Monoclinic Ga3AlSb2As2 from first principles

This crystal was derived from Ga3AlP2As2 (Pm; itself made from GaP by substitution) by replacing P by Sb.

Method
VASP relaxed the cell in PBEsol, with PBE PAW potentials (Al, Ga_d, As, Sb), a 450 eV cutoff, Gaussian smearing of 0.02 eV. That geometry also served for the hybrid HSE06@PBE (GPAW) and r2SCAN (GPAW). A copy was also relaxed with the machine-learned potential PET-OMat-S.

Computing times, on virtual CPUs of a shared server
Method | k-points | One run
PBEsol (VASP) | 5×6×3 | not given
r2SCAN (GPAW) | 5×6×3 | 3.8 min on 2 CPUs
HSE06@PBE (GPAW) | 3×4×2 | 85 s on 2 CPUs
PET-OMat-S | n/a | under 1 s on 1 CPU
One run is the wall time to compute the 8-atom cell from scratch, at fixed geometry with those k-points, plus any analysis of its bands, orbitals and charges, which differs between methods.

Structure
data_Ga3AlSb2As2
_symmetry_space_group_name_H-M 'Pm'
_symmetry_Int_Tables_number 6
_cell_length_a 5.864
_cell_length_b 4.174
_cell_length_c 8.355
_cell_angle_alpha 90
_cell_angle_beta 90.09
_cell_angle_gamma 90
loop_
_atom_site_label
_atom_site_fract_x
_atom_site_fract_y
_atom_site_fract_z
Al1 0.0186 0 0.9871
Sb1 0.249 0.5 0.506
Sb2 0.7504 0 0.2445
Ga1 0.5162 0.5 0.7612
Ga2 0.9816 0 0.5151
Ga3 0.4826 0.5 0.2364
As1 0.2512 0.5 0.9906
As2 0.7503 0 0.7592

Al has 3 As at 2.47 to 2.49 and 1 Sb at 2.67 Å.

Properties
Property | Method and value
Band gap (eV) | PBEsol gives 0.24, HSE06@PBE gives 0.96, r2SCAN gives 0.74
Formation energy (eV/atom) | PBEsol gives −0.216, PET-OMat-S gives −0.246
Volume per atom (Å³) | PBEsol gives 25.56, PET-OMat-S gives 26.69
Bulk modulus (GPa) | PBEsol gives 60, PET-OMat-S gives 52
Shear modulus (GPa) | PBEsol gives 36, PET-OMat-S gives 33

The PBEsol gap is so narrow that the bands may be crossed or inverted.

Stability
At 0 K, PBEsol finds no imaginary vibration at the zone centre.